Crystal record: Ti3CuZn3Si2 (P-62m)

Ti3CuZn3Si2 was modelled from Ti3CuAl3Si2 (P-62m) by replacing Al by Zn.

How was it computed?
The DFT code relaxed the cell in r2SCAN, with the DFT code's soft PAW datasets, plane waves to 500 eV, Gaussian smearing of 0.1 eV. A copy was also relaxed with the hybrid HSE06 and PBEsol.

Computing times, on virtual CPUs of a shared AMD EPYC server
Method | k-points | One run
r2SCAN | 6×6×9 | 52 s on 1 CPU
PBEsol | 6×6×9 | 27 s on 1 CPU
r2SCAN+SOC | 6×6×9 | 1.9 min on 1 CPU
HSE06 | 6×6×9 | 64 s on 6 CPUs
HSE12+SOC | 6×6×9 | 4.6 min on 16 CPUs
PBEsol+DMFT (w2dynamics) | 10×8×8 | not given
One run is the wall time to compute the 9-atom cell from scratch, at fixed geometry with those k-points, plus any analysis of its bands, orbitals and charges, which differs between methods. DMFT's k-points and times are for primitive cells, which can have fewer atoms, and one run covers its bands and all the iterations of its loop.

The resistivity is only the part that phonons cause in a perfect, ordered crystal, by the Boltzmann equation with harmonic phonons and no thermal expansion. In tests, half of 74 compounds measured 1.1 to 2 times r2SCAN's value, or 1.2 to 2.1 times PBEsol's, in part from their defects. A quarter measured more, carbides often several times as much, and a few about a third less than was computed. With a mean free path under about 3 nm a real metal's resistivity begins to saturate. That is left out, and may be why PBEsol puts titanium's and vanadium's about 25% high. Vanadium's is 60% high in r2SCAN, which makes its coupling too strong. The mean over directions is the inverse of the mean conductivity, and is near a polycrystal's value. HSE06 tends to make a metal's bands too wide and its moments too large, so a GGA is often nearer to measurement.

Where are the atoms?
The crystal is hexagonal, P-62m (No. 189), with a = 6.207 Å, c = 3.845 Å. Its sites are Zn 3g (0, 0.2419, 1/2); Si 2d (1/3, 2/3, 1/2); Ti 3f (0, 0.5684, 0); Cu 1a (0, 0, 0).

What is known of its stability?
At 0 K, r2SCAN finds no imaginary vibration in a supercell of 144 atoms.

What does the calculation predict?
Method | Formation energy (eV/atom) | Volume per atom (Å³) | Resistivity from phonons at 300 K (mean over directions), in μΩ cm | Bulk modulus (GPa)
r2SCAN | −0.410 | 14.25 | 156 | n/a
HSE06 | −0.366 | 14.37 | n/a | n/a
PBEsol | −0.430 | 14.03 | 108 | 142

It has no band gap in r2SCAN, and the states at the Fermi level are mainly Ti d. It has none in HSE06 or HSE12+SOC either. Dynamical mean-field theory (PBEsol+DMFT in w2dynamics; U = 3.7 eV and J = 0.57 eV on Ti d) describes the paramagnet at 600 K. Such results depend on U and J. The paramagnet is a Fermi liquid. It has a mass enhancement of 1.2 and no large unscreened d moment.